Crystal record: K2AgBr5 (I4mm)

K2AgBr5 was derived from Cs2AgBr5 (I4mm) by replacing Cs by K.

How was it computed?
We optimised the atoms and lattice with plane-wave PBEsol in VASP, keeping the symmetry. We then ran G0W0@HSE06 (VASP) on the result. For comparison we relaxed it with the machine-learned potential PET-OMat-S+D3(BJ).

Computing times, on virtual CPUs of a shared Intel Xeon server
Method | k-points | One run
PBEsol (VASP) | 4×4×4 | not given
r2SCAN (GPAW) | 4×4×4 | 4.1 min on 2 CPUs
r2SCAN0 (VASP) | 3×3×3 | not given
HSE06 (Quantum ESPRESSO) | 3×3×3 | not given
G0W0@HSE06 (VASP) | 2×2×2 | not given
evGW0@PBEsol (VASP) | 2×2×2 | not given
PET-OMat-S+D3(BJ) | n/a | under 1 s on 1 CPU
One run is the wall time to compute the 8-atom cell from scratch, at fixed geometry with those k-points, plus any analysis of its bands, orbitals and charges, which differs between methods.

The G0W0@HSE06 gap is rough, as its basis and k-mesh aren't fully converged. The formation energy's elemental references include the Br2 molecule.

Where are the atoms?
data_K2AgBr5
_symmetry_space_group_name_H-M 'I4mm'
_symmetry_Int_Tables_number 107
_cell_length_a 7.727
_cell_length_b 7.727
_cell_length_c 8.523
_cell_angle_alpha 90
_cell_angle_beta 90
_cell_angle_gamma 90
loop_
_atom_site_label
_atom_site_fract_x
_atom_site_fract_y
_atom_site_fract_z
Br1 0 0 0.1174
Br2 0.2717 0.2717 0.242
Ag1 0 0 0.7748
K1 0 0.5 0.4947

K has 8 Br at 3.46 to 3.49 Å; Ag has 5 Br at 2.51 to 2.92 Å.

What does the calculation predict?
Band gap (eV): PBEsol gives 0.28, G0W0@HSE06 gives 0.92
Formation energy (eV/atom): PBEsol gives −1.092, PET-OMat-S+D3(BJ) gives −1.211
Volume per atom (Å³): PBEsol gives 31.80, PET-OMat-S+D3(BJ) gives 32.13
Bulk modulus (GPa): PBEsol gives 17, PET-OMat-S+D3(BJ) gives 17
Shear modulus (GPa): PBEsol gives 4, PET-OMat-S+D3(BJ) gives 5

The self-consistent evGW0@PBEsol in the program VASP gives a band gap of 0.83 eV.

What is known of its stability?
At 0 K, PBEsol finds no imaginary vibration at the zone centre.